Relaxed structures: In3Ga2Sb5

One point defect at a time was put into In3Ga2Sb5: Sb vacancy (next to 1 Ga and 3 In); Ga interstitial; O interstitial. The perfect cell has 30 atoms. Its lattice was held, and the atoms relaxed.

In3Ga2Sb5 (Cm), relaxed in r2SCAN+rVV10:
{"group": "Cm", "cell": {"a": 7.766, "b": 22.515, "c": 4.5, "beta": 125.41}, "sites": [["Ga", "4b", 0.0032, 0.2967, 0.0032], ["In", "2a", 0.497, 0, 0.997], ["In", "4b", 0.4996, 0.3942, 0.9995], ["Sb", "2a", 0.2353, 0, 0.2353], ["Sb", "4b", 0.2359, 0.3944, 0.2358], ["Sb", "4b", 0.2702, 0.2056, 0.2704]]}

A neutral Sb vacancy (next to 1 Ga and 3 In) in In3Ga2Sb5 (Cm), 30-atom cell, relaxed in r2SCAN:
29
Lattice="4.524 0 6.3633 9.048 0 -6.3633 -2.262 11.3101 -3.1817" pbc="T T T"
Sb 6.902 11.193 -7.994
In 9.079 2.333 -6.302
In 9.19 11.062 -6.121
Sb 4.706 8.942 -4.767
Sb 4.555 4.669 -4.6
Sb 9.015 4.683 -4.62
In 10.514 9.202 -3.587
In 7.236 8.912 -3.251
In 6.895 0.013 -3.158
Ga 2.251 4.572 -3.172
In 2.223 8.963 -3.246
Ga 6.772 4.621 -3.053
Ga 11.332 4.637 -3.149
Sb 2.257 2.345 -1.705
Sb 11.339 2.377 -1.672
Sb 2.262 11.3 -1.661
Sb 6.901 11.277 -1.662
Sb 6.833 2.386 -1.601
Sb 11.17 6.868 -1.636
Sb 2.267 6.69 -1.501
Sb 6.814 6.733 -1.406
Ga -0.106 6.401 -0.297
In 4.569 11.226 -0.062
In 4.503 2.385 -0.007
In 9.114 2.394 0.066
Ga 9.074 6.748 0.079
Ga 4.503 6.803 0.064
Sb 4.273 8.951 1.603
Sb 4.52 4.663 1.691

A neutral Sb vacancy (next to 1 Ga and 3 In) in In3Ga2Sb5 (Cm), 30-atom cell, relaxed in PBEsol:
29
Lattice="4.5046 0 6.3281 9.009 0 -6.328 -2.2523 11.261 -3.164" pbc="T T T"
Sb 6.886 11.122 -7.96
In 9.042 2.321 -6.265
In 9.129 10.969 -6.049
Sb 4.687 8.915 -4.745
Sb 4.535 4.657 -4.575
Sb 8.976 4.662 -4.59
In 10.461 9.14 -3.575
In 7.223 8.88 -3.277
In 6.871 0.018 -3.155
Ga 2.239 4.554 -3.155
In 2.221 8.93 -3.217
Ga 6.742 4.602 -3.034
Sb 2.248 2.327 -1.7
Sb 11.289 2.351 -1.663
Sb 6.872 11.219 -1.663
Sb 6.803 2.37 -1.588
Sb 11.118 6.852 -1.638
Sb 2.23 11.249 -1.626
Sb 2.262 6.665 -1.487
Sb 6.787 6.723 -1.414
Ga -0.107 6.42 -0.272
In 4.549 11.164 -0.061
In 4.479 2.368 -0.001
In 9.076 2.386 0.071
Ga 9.031 6.729 0.069
Ga 4.49 6.787 0.058
Sb 4.249 8.913 1.616
Sb 4.505 4.646 1.675
Ga 2.28 4.614 3.196

A neutral Sb vacancy (next to 1 Ga and 3 In) in In3Ga2Sb5 (Cm), 30-atom cell, relaxed in r2SCAN+rVV10:
29
Lattice="4.5002 0 6.3289 9.0004 0 -6.3289 -2.2501 11.2577 -3.1645" pbc="T T T"
Sb 6.875 11.128 -7.958
In 9.027 2.32 -6.268
In 9.142 10.969 -6.069
Sb 4.691 8.902 -4.738
Sb 4.532 4.651 -4.571
Sb 8.965 4.666 -4.593
In 10.439 9.153 -3.579
In 7.225 8.861 -3.254
Ga 2.236 4.556 -3.155
In 2.214 8.926 -3.229
In 6.864 0.013 -3.143
Ga 11.273 4.615 -3.13
Ga 6.737 4.602 -3.031
Sb 2.242 2.334 -1.702
Sb 11.276 2.352 -1.673
Sb 6.87 11.212 -1.661
Sb 6.799 2.374 -1.59
Sb 11.109 6.844 -1.629
Sb 2.242 11.251 -1.649
Sb 2.252 6.666 -1.488
Sb 6.776 6.709 -1.396
Ga -0.109 6.406 -0.277
In 4.548 11.17 -0.066
In 4.474 2.377 -0.007
In 9.07 2.382 0.071
Ga 9.025 6.72 0.078
Ga 4.477 6.78 0.062
Sb 4.241 8.913 1.602
Sb 4.495 4.648 1.679

A neutral Ga interstitial in In3Ga2Sb5 (Cm), 30-atom cell, relaxed in r2SCAN:
31
Lattice="4.524 0 6.3633 9.048 0 -6.3633 -2.262 11.3101 -3.1817" pbc="T T T"
In 9.038 2.532 -6.287
Sb 8.967 0 -4.88
Sb 9.053 8.917 -4.867
Sb 4.519 8.904 -4.847
Sb 4.514 4.65 -4.622
Sb 9.054 4.74 -4.561
Ga 2.244 4.593 -3.167
In 2.251 8.889 -3.188
In 6.786 8.877 -3.191
In 6.754 0 -3.132
Ga 6.76 4.612 -3.137
In 11.3 8.778 -3.105
Sb 2.254 2.379 -1.683
Sb 6.781 2.406 -1.665
Sb 11.315 2.393 -1.685
Sb 2.262 6.642 -1.471
Sb 11.316 6.57 -1.38
Sb 6.776 6.66 -1.44
In 4.513 2.421 -0.006
In 9.048 2.434 -0.01
Ga 0.034 6.715 0.023
Ga 4.506 6.717 0.014
Ga 9.022 6.698 0.045
Sb 4.538 0 1.445
Sb 9.151 0 1.412
Sb 4.516 8.931 1.498
Sb 4.524 4.668 1.711
In 6.905 0 3.036
In 2.195 0 3.072
Ga 2.296 4.595 3.205
Ga 4.554 0 4.781

A neutral Ga interstitial in In3Ga2Sb5 (Cm), 30-atom cell, relaxed in PBEsol:
31
Lattice="4.5046 0 6.3281 9.009 0 -6.328 -2.2523 11.261 -3.164" pbc="T T T"
In 8.997 2.53 -6.246
Sb 8.901 0 -4.871
Sb 4.499 8.866 -4.81
Sb 9.022 8.892 -4.846
Sb 4.495 4.628 -4.592
Sb 9.014 4.733 -4.528
In 11.166 0 -3.293
In 6.766 8.832 -3.178
In 2.236 8.852 -3.162
In 6.723 0 -3.1
Ga 2.236 4.559 -3.148
Ga 6.729 4.59 -3.117
In 11.249 8.731 -3.082
Sb 2.238 2.351 -1.669
Sb 11.274 2.369 -1.682
Sb 6.751 2.395 -1.646
Sb 2.256 6.607 -1.464
Sb 11.267 6.528 -1.364
Sb 6.748 6.633 -1.428
In 4.488 2.409 0.002
In 9.018 2.429 -0.014
Ga 0.038 6.693 0.018
Ga 4.488 6.702 0.016
Ga 8.981 6.671 0.047
Sb 9.133 0 1.39
Sb 4.519 0 1.454
Sb 4.491 8.91 1.495
Sb 4.508 4.654 1.7
In 6.898 0 3.008
Ga 2.29 4.568 3.182
Ga 4.523 0 4.733

A neutral Ga interstitial in In3Ga2Sb5 (Cm), 30-atom cell, relaxed in r2SCAN+rVV10:
31
Lattice="4.5002 0 6.3289 9.0004 0 -6.3289 -2.2501 11.2577 -3.1645" pbc="T T T"
In 8.99 2.524 -6.248
Sb 8.909 0 -4.857
Sb 4.494 8.86 -4.82
Sb 9.007 8.878 -4.845
Sb 4.49 4.63 -4.594
Sb 9.008 4.723 -4.532
In 2.236 8.845 -3.168
In 6.753 8.831 -3.175
In 6.716 0 -3.105
Ga 2.233 4.57 -3.149
Ga 6.725 4.592 -3.121
In 11.24 8.734 -3.084
Sb 2.239 2.365 -1.678
Sb 6.744 2.398 -1.655
Sb 11.257 2.38 -1.681
Sb 2.25 6.609 -1.461
Sb 11.258 6.535 -1.367
Sb 6.74 6.628 -1.43
In 4.486 2.413 -0.003
In 9.003 2.427 -0.01
Ga 0.035 6.684 0.024
Ga 4.483 6.688 0.015
Ga 8.975 6.666 0.044
Sb 4.514 0 1.435
Sb 9.112 0 1.395
Sb 4.489 8.893 1.487
Sb 4.5 4.649 1.704
In 2.178 0 3.05
In 6.878 0 3.013
Ga 2.285 4.574 3.189
Ga 4.53 0 4.751

A neutral O interstitial in In3Ga2Sb5 (Cm), 30-atom cell, relaxed in r2SCAN:
31
Lattice="4.524 0 6.3633 9.048 0 -6.3633 -2.262 11.3101 -3.1817" pbc="T T T"
Sb 6.724 11.296 -7.99
In 8.984 2.362 -6.311
In 4.46 11.239 -6.335
Ga 8.95 6.792 -6.226
Sb 4.904 4.647 -4.916
Sb 4.463 8.841 -4.835
Sb 8.961 8.981 -4.768
Sb 9.092 4.652 -4.631
O 3.52 5.182 -3.672
In 11.278 0.001 -3.194
Ga 6.907 4.556 -3.156
In 2.201 8.829 -3.16
Ga 11.301 4.597 -3.14
In 6.694 8.881 -3.126
Ga 1.968 4.613 -2.923
Sb 6.703 2.35 -1.683
Sb 11.273 2.384 -1.663
Sb 2.207 11.258 -1.7
Sb 2.172 2.322 -1.634
Sb 6.724 11.266 -1.636
Sb 6.725 6.599 -1.451
Sb 11.341 6.718 -1.523
Sb 2.111 6.694 -1.311
Ga 9.083 6.752 -0.116
In 8.973 2.268 -0.042
In 4.449 2.356 0.01
Ga 4.447 6.67 0.047
In 4.444 11.288 -0.022
Sb 4.507 8.903 1.482
Sb 4.446 4.605 1.73
In 2.257 8.968 3.144

A neutral O interstitial in In3Ga2Sb5 (Cm), 30-atom cell, relaxed in PBEsol:
31
Lattice="4.5046 0 6.3281 9.009 0 -6.328 -2.2523 11.261 -3.164" pbc="T T T"
Sb 6.694 11.246 -7.941
In 8.941 2.353 -6.27
In 4.437 11.184 -6.297
Ga 8.903 6.769 -6.191
Sb 4.895 4.633 -4.897
Sb 4.435 8.798 -4.81
Sb 8.918 8.948 -4.735
Sb 9.071 4.634 -4.609
O 3.562 5.185 -3.583
In 11.231 0.007 -3.169
Ga 6.893 4.529 -3.15
Ga 11.27 4.578 -3.122
In 2.186 8.789 -3.142
In 6.656 8.843 -3.109
Ga 1.972 4.589 -2.914
Sb 6.667 2.335 -1.68
Sb 2.193 11.207 -1.693
Sb 2.153 2.305 -1.626
Sb 11.218 2.378 -1.644
Sb 6.69 11.215 -1.626
Sb 6.684 6.564 -1.456
Sb 11.288 6.69 -1.514
Sb 2.095 6.664 -1.306
Ga 9.025 6.726 -0.133
In 4.425 2.341 0.004
In 8.921 2.261 -0.036
Ga 4.423 6.637 0.031
In 4.42 11.235 -0.02
Sb 4.486 8.858 1.468
Sb 4.44 4.58 1.71
In 2.251 8.932 3.125

A neutral O interstitial in In3Ga2Sb5 (Cm), 30-atom cell, relaxed in r2SCAN+rVV10:
31
Lattice="4.5002 0 6.3289 9.0004 0 -6.3289 -2.2501 11.2577 -3.1645" pbc="T T T"
Sb 6.691 11.252 -7.949
In 8.942 2.362 -6.279
In 4.438 11.174 -6.297
Ga 8.895 6.768 -6.184
Sb 4.876 4.623 -4.894
Sb 4.439 8.784 -4.811
Sb 8.911 8.948 -4.737
Sb 9.045 4.636 -4.602
O 3.499 5.205 -3.662
In 11.22 0.009 -3.172
Ga 6.867 4.524 -3.141
Ga 11.243 4.58 -3.121
In 2.192 8.776 -3.14
In 6.654 8.827 -3.104
Ga 1.961 4.6 -2.91
Sb 6.663 2.329 -1.678
Sb 2.195 11.199 -1.694
Sb 2.168 2.316 -1.634
Sb 11.21 2.381 -1.648
Sb 6.69 11.204 -1.628
Sb 11.287 6.695 -1.52
Sb 6.685 6.553 -1.441
Sb 2.096 6.662 -1.292
Ga 9.036 6.713 -0.129
In 4.427 2.341 0.015
In 8.915 2.251 -0.036
Ga 4.423 6.634 0.046
In 4.421 11.236 -0.021
Sb 4.489 8.86 1.47
Sb 4.425 4.581 1.721
In 2.251 8.935 3.124
